Hf3VCN3 (I4mm)

Hf3VCN3 was built from Hf3ZrCN3 (I4mm; itself made from HfN by substitution) by replacing Zr by V.

How was it computed?
Structure relaxed by PBE in the program GPAW. Relaxed separately: the machine-learned potential MACE-MPA-0.

Computing times, on virtual CPUs of a shared server
Method | k-points | One run
PBE (GPAW) | 12×12×12 | 5.4 min on 8 CPUs
r2SCAN (VASP) | 12×12×12 | not given
MACE-MPA-0 | n/a | under 1 s on 1 CPU
One run is the wall time to compute the 8-atom cell from scratch, at fixed geometry with those k-points, plus any analysis of its bands, orbitals and charges, which differs between methods.

The density of states is a broadened average over interpolated bands, and can be 20% or more from the value at the Fermi level itself. The properties listed below are for a state without spin. A further run found that under PBE a magnetic state lies lower, so the missing moment comes from the set-up and isn't that functional's prediction. The formation energy's elemental references include diamond-cubic C.

What does the calculation predict?
Property | Method and value
Formation energy (eV/atom) | PBE gives −1.331, MACE-MPA-0 gives −1.446
Volume per atom (Å³) | PBE gives 11.42, MACE-MPA-0 gives 11.30
Bulk modulus (GPa) | MACE-MPA-0 gives 262
Density of states at E_F (states/eV per atom) | PBE gives 0.45

It has no band gap in PBE, and the states at the Fermi level are mainly V d.

What is known of its stability?
At 0 K, MACE-MPA-0 finds no imaginary vibration in a supercell of 64 atoms.

Where are the atoms?
{"space_group": "I4mm (No. 107)", "abc_angstrom": [4.5, 4.5, 9.019], "angles": [90, 90, 90], "sites": [["C", "2a", 0, 0, 0.7482], ["N", "2a", 0, 0, 0.247], ["N", "4b", 0, 0.5, 0.4996], ["V", "2a", 0, 0, 0.5178], ["Hf", "2a", 0, 0, 0.9925], ["Hf", "4b", 0, 0.5, 0.2477]]}